Relaxed structures: Ga5AlSb6

In Ga5AlSb6, one Ga atom in 10 (site 5 of 5) was replaced by Mg, Si or In. All runs used one cell of 24 atoms, in which the atoms and the lattice relaxed.

Ga5AlSb6 (P1), relaxed in PBE (VASP):
24
Lattice="-2.5472 4.4002 7.1945 2.5486 4.4029 -7.1956 -11.4182 -2.2027 0.0171" pbc="T T T"
Sb -6.334 2.2 -6.284
Ga -6.34 2.2 -3.591
Ga 1.275 2.201 -3.597
Ga -2.532 4.401 -3.594
Ga 1.276 6.603 -3.597
Sb -7.606 -0.001 -2.683
Sb -3.8 2.201 -2.694
Sb -7.605 4.401 -2.683
Sb 0.007 4.402 -2.696
Ga -7.617 -0.002 0.01
Al -3.808 2.201 0.005
Ga -7.616 4.4 0.009
Ga 0.001 4.401 -0.003
Al -3.808 6.602 0.004
Sb -5.077 0 0.91
Sb -8.882 2.199 0.912
Sb -1.264 2.201 0.904
Sb -5.076 4.401 0.909
Sb -1.263 6.602 0.904
Ga -8.888 2.199 3.604
Ga -5.08 4.4 3.601
Sb -6.348 2.199 4.501
Sb -2.541 4.401 4.499
Ga -2.546 4.4 7.192

Mg substituting for Ga (site 5 of 5) in Ga5AlSb6 (P1), 1 in 10, relaxed in PBE (VASP):
24
Lattice="-2.5286 4.3966 7.1775 2.5394 4.4162 -7.1857 -11.493 -2.2171 -0.0287" pbc="T T T"
Mg -6.317 2.181 -3.597
Ga -10.175 4.415 -3.595
Ga -2.518 4.415 -3.595
Sb -3.725 2.22 -2.666
Sb -7.679 4.428 -2.712
Sb 0.024 4.429 -2.703
Ga -7.681 -0.039 -0.042
Ga -11.473 2.186 -0.025
Al -3.796 2.2 0.008
Ga -7.671 4.419 -0.042
Al -3.837 6.606 -0.016
Sb -8.972 6.598 0.808
Sb -5.125 0.003 0.883
Sb -8.931 2.194 0.873
Sb -1.257 2.202 0.923
Sb -5.124 4.4 0.873
Sb -1.279 6.608 0.884
Ga -8.954 2.187 3.591
Ga -5.102 4.397 3.573
Ga -1.274 6.574 3.595
Sb -6.389 2.195 4.462
Sb -10.255 4.358 4.457
Sb -2.58 4.379 4.451
Ga -2.532 4.393 7.145

Si substituting for Ga (site 5 of 5) in Ga5AlSb6 (P1), 1 in 10, relaxed in PBE (VASP):
24
Lattice="-2.5521 4.4075 7.1831 2.5621 4.4328 -7.1951 -11.4355 -2.223 0.0291" pbc="T T T"
Ga 2.551 4.431 -7.175
Sb -6.324 2.218 -6.248
Si -6.361 2.2 -3.571
Ga 1.281 2.233 -3.605
Ga -2.545 4.434 -3.6
Ga 1.257 6.611 -3.619
Sb -7.601 0.005 -2.677
Sb -3.843 2.211 -2.719
Sb -7.604 4.407 -2.7
Sb -0.005 4.413 -2.7
Ga -7.611 0.018 0.042
Al -3.836 2.206 0
Ga -7.605 4.382 0.032
Ga -0.009 4.417 -0.011
Al -3.799 6.624 0.005
Sb -5.072 -0.007 0.908
Sb -8.907 2.201 0.907
Sb -1.281 2.212 0.878
Sb -5.064 4.419 0.911
Sb -1.256 6.626 0.891
Ga -8.867 2.195 3.59
Ga -5.066 4.397 3.607
Sb -6.346 2.203 4.506
Sb -2.503 4.421 4.503

In substituting for Ga (site 5 of 5) in Ga5AlSb6 (P1), 1 in 10, relaxed in PBE (VASP):
24
Lattice="-2.5583 4.4203 7.2341 2.5614 4.4261 -7.2365 -11.4873 -2.2156 0.0123" pbc="T T T"
In -6.365 2.207 -3.608
Ga -2.512 4.444 -3.618
Sb -3.698 2.217 -2.665
Sb 0.026 4.435 -2.709
Sb -7.697 4.502 -2.667
Ga -7.662 -0.004 0.007
Al -3.808 2.21 0.03
Ga -7.66 4.419 0.008
Ga 0.003 4.423 -0.003
Al -3.828 6.634 0.001
Sb -8.95 6.631 0.812
Sb -5.107 -0.001 0.911
Sb -8.939 2.209 0.912
Sb -1.259 2.213 0.927
Sb -5.11 4.423 0.904
Sb -1.275 6.634 0.904
Ga -12.766 0.009 3.639
Ga -8.937 2.207 3.619
Ga -5.108 4.401 3.605
Ga -1.308 6.617 3.611
Sb -6.392 2.206 4.526
Sb -2.587 4.411 4.506
Sb -10.274 4.339 4.56
Ga -2.582 4.419 7.205
